Relaxed structures: Cd2STe

Biaxial strain was applied to Cd2STe in the (0001) plane. Positive strain is tensile. The atoms and the rest of the lattice relaxed, so that the only stress is the imposed one.

Cd2STe (P3m1), +1.5% biaxial strain in the (0001) plane, relaxed in PBEsol (GPAW):
{"group": "P3m1", "cell": {"a": 4.403, "c": 7.033}, "sites": [["Cd", "1a", 0, 0, 0.4757], ["Cd", "1b", "1/3", "2/3", 0.0271], ["S", "1a", 0, 0, 0.1174], ["Te", "1b", "1/3", "2/3", 0.6278]]}

Cd2STe (P3m1), +4.5% biaxial strain in the (0001) plane, relaxed in PBEsol (GPAW):
{"group": "P3m1", "cell": {"a": 4.533, "c": 6.857}, "sites": [["Cd", "1a", 0, 0, 0.4814], ["Cd", "1b", "1/3", "2/3", 0.0325], ["S", "1a", 0, 0, 0.1126], ["Te", "1b", "1/3", "2/3", 0.6215]]}

Cd2STe (P3m1), +4.5% biaxial strain in the (0001) plane, other dimensions held, relaxed in PBEsol (GPAW):
{"group": "P3m1", "cell": {"a": 4.533, "c": 7.125}, "sites": [["Cd", "1a", 0, 0, 0.4782], ["Cd", "1b", "1/3", "2/3", 0.026], ["S", "1a", 0, 0, 0.1191], ["Te", "1b", "1/3", "2/3", 0.6246]]}
